Computed properties of SnWS2Se2 (C2/m)

SnWS2Se2 was modelled from SnMoS2Se2 (C2/m; itself made from SnS2 by substitution) by replacing Mo by W.

Structure relaxed by r2SCAN+rVV10 in our DFT code. Also run on that structure: the hybrid HSE06 (our DFT code) and LDA (VASP). Relaxed separately: rVV10 (our DFT code).

Computing times, on virtual CPUs of a shared AMD EPYC server
Method | k-points | One run
r2SCAN+rVV10 (our DFT code) | 10×7×10 | 2.1 min on 1 CPU
r2SCAN+rVV10 (VASP) | 10×7×10 | not given
rVV10 (our DFT code) | 10×7×10 | 89 s on 1 CPU
LDA (VASP) | 10×7×10 | not given
mBEEF (VASP) | 10×7×10 | not given
HSE06 (our DFT code) | 8×6×8 | 75 s on 6 CPUs
One run is the wall time to compute the 6-atom cell from scratch, at fixed geometry with those k-points, plus any analysis of its bands, orbitals and charges, which differs between methods.

A machine-learned potential finds that this structure, once disturbed, distorts and gains at least 33 meV per atom. The formation energy's elemental references include the S8 molecule. HSE06 tends to make a metal's bands too wide and its moments too large, so a GGA is often nearer to measurement. The density of states is a broadened average over interpolated bands, and can be 20% or more from the value at the Fermi level itself.

The crystal is monoclinic (C2/m). Its primitive cell in extended XYZ format, in Å:
6
Lattice="0 3.5034 0 -2.8551 0 5.9993 3.7861 -1.7517 5.9368" pbc="T T T"
S 0.766 1.752 1.527
S 0.165 0 10.409
Se -0.593 0 4.906
Se 1.524 1.752 7.03
W 0 0 0
Sn -1.428 1.752 3

Formation energy (eV/atom): r2SCAN+rVV10 gives −0.434, rVV10 gives −0.372
Volume per atom (Å³): r2SCAN+rVV10 gives 23.16, rVV10 gives 23.97
Density of states at E_F (states/eV per atom): r2SCAN+rVV10 gives 0.37, HSE06 gives 0.29, rVV10 gives 0.43, LDA gives 0.44

It has no band gap in r2SCAN+rVV10. It has none in HSE06 either.